Relaxed structures: PdSeS

Films of PdSeS with (001) faces were cut to different thicknesses. Each has the bulk's composition, and bare surfaces. Indices refer to the conventional cell of the ordered crystal (P21/c). The in-plane lattice was held at the bulk's, and all atoms relaxed.

PdSeS (P21/c), relaxed in PBEsol (GPAW):
{"group": "P2_1/c", "cell": {"a": 7.233, "b": 5.631, "c": 5.742, "beta": 91.49}, "sites": [["Pd", "2a", 0, 0, 0], ["Pd", "2d", 0.5, 0, 0.5], ["S", "4e", 0.4223, 0.6074, 0.3869], ["Se", "4e", 0.1089, 0.1074, 0.3878]]}

The (001) surface of PdSeS (P21/c), 5.8 Å film, relaxed in PBEsol (GPAW):
12
Lattice="5.6314 0 0 0 7.2331 0 0 0 17.1971" pbc="T T F"
Se 0.716 6.37 6.204
S 3.548 4.567 6.456
Pd 5.628 4.396 7.426
Pd 2.805 6.572 7.369
Se 4.88 0.448 7.594
S 2.133 3.53 7.639
S 4.948 3.941 9.558
Se 2.065 7.022 9.603
Pd 5.62 0.898 9.828
Pd 2.812 3.075 9.771
S 0.732 2.904 10.741
Se 3.532 1.101 10.993

The (001) surface of PdSeS (P21/c), 8.7 Å film, relaxed in PBEsol (GPAW):
18
Lattice="5.6314 0 0 0 7.2331 0 0 0 20.0939" pbc="T T F"
Se 0.775 6.447 6.179
S 3.598 4.561 6.496
Pd 2.938 6.778 7.137
Pd 0.099 4.348 7.317
Se 5.063 0.549 7.679
S 2.254 3.534 7.744
S 5.012 4.376 9.496
Se 2.198 6.584 9.464
Pd 0 0.158 10.047
Pd 2.816 3.775 10.047
Se 3.434 0.966 10.63
S 0.62 3.173 10.598
S 3.377 4.016 12.35
Se 0.568 7.001 12.415
Pd 5.532 3.202 12.777
Pd 2.693 0.772 12.957
S 2.033 2.988 13.598
Se 4.856 1.103 13.915

The (001) surface of PdSeS (P21/c), 11.6 Å film, relaxed in PBEsol (GPAW):
24
Lattice="5.6314 0 0 0 7.2331 0 0 0 22.9907" pbc="T T F"
Se 0.726 6.313 6.195
S 3.564 4.473 6.509
Pd 2.892 6.674 7.126
Pd 0.067 4.235 7.343
Se 4.994 0.518 7.605
S 2.222 3.424 7.764
Se 2.119 6.681 9.41
S 4.964 4.253 9.506
Pd 5.548 0.196 9.98
Pd 2.773 3.714 10.061
Se 3.353 0.97 10.743
S 0.565 3.172 10.768
S 3.38 4.457 12.223
Se 0.537 6.658 12.248
Pd 5.588 3.915 12.93
Pd 2.732 0.199 13.011
S 2.149 3.376 13.485
Se 4.935 0.947 13.58
S 5.038 4.204 15.227
Se 2.178 7.11 15.386
Pd 2.883 3.394 15.648
Pd 0.077 0.954 15.865
S 0.748 3.155 16.482
Se 3.542 1.315 16.796
